LaIr4Ge6 (I-42m)

The starting structure is a calculated one from the Alexandria database (agm002277566).

How was it computed?
r2SCAN: meta-GGA DFT (our DFT code), gave the structure
HSE06: hybrid DFT (our DFT code), at the r2SCAN geometry
PBEsol: plane-wave DFT (our DFT code), relaxed for itself

Computing times, on virtual CPUs of a shared AMD EPYC server
Method | k-points | One run
r2SCAN (our DFT code) | 6×6×6 | 1.9 min on 1 CPU
r2SCAN (VASP) | 6×6×6 | not given
PBEsol (our DFT code) | 6×6×6 | 77 s on 1 CPU
MVS (VASP) | 6×6×6 | not given
r2SCAN+SOC (our DFT code) | 6×6×6 | 2.4 min on 2 CPUs
HSE06 (our DFT code) | 6×6×6 | 87 s on 8 CPUs
One run is the wall time to compute the 11-atom cell from scratch, at fixed geometry with those k-points, plus any analysis of its bands, orbitals and charges, which differs between methods.

HSE06 tends to make a metal's bands too wide and its moments too large, so a GGA is often nearer to measurement. The density of states is a broadened average over interpolated bands, and can be 20% or more from the value at the Fermi level itself.

Where are the atoms?
The crystal is tetragonal (I-42m). Its primitive cell in JSON:
{"lattice_angstrom": [[-3.3449, 3.3449, 4.4698], [3.3449, -3.3449, 4.4698], [3.3449, 3.3449, -4.4698]], "species": ["Ge", "Ge", "Ge", "Ge", "Ge", "Ge", "La", "Ir", "Ir", "Ir", "Ir"], "fractional": [[0.5, 0.0, 0.5], [0.0, 0.5, 0.5], [0.8632, 0.8632, 0.34], [0.1368, 0.4768, 0.0], [0.5232, 0.5232, 0.66], [0.4768, 0.1368, 0.0], [0.0, 0.0, 0.0], [0.5935, 0.5935, 0.3635], [0.4065, 0.77, 0.0], [0.23, 0.23, 0.6365], [0.77, 0.4065, 0.0]]}

What does the calculation predict?
Formation energy (eV/atom): r2SCAN gives −0.530, PBEsol gives −0.522
Volume per atom (Å³): r2SCAN gives 18.19, PBEsol gives 17.95
Bulk modulus (GPa): PBEsol gives 164
Density of states within 0.4 eV of E_F (states/eV per atom): r2SCAN gives 0.29, HSE06 gives 0.22, PBEsol gives 0.33

It has no band gap in r2SCAN, and the states at the Fermi level are mainly Ge p and Ir d. It has none in HSE06 either.

What is known of its stability?
At 0 K, PBEsol finds no imaginary vibration at the zone centre, though the machine-learned potential PET-OMat-S finds a vibration that is very soft or unstable.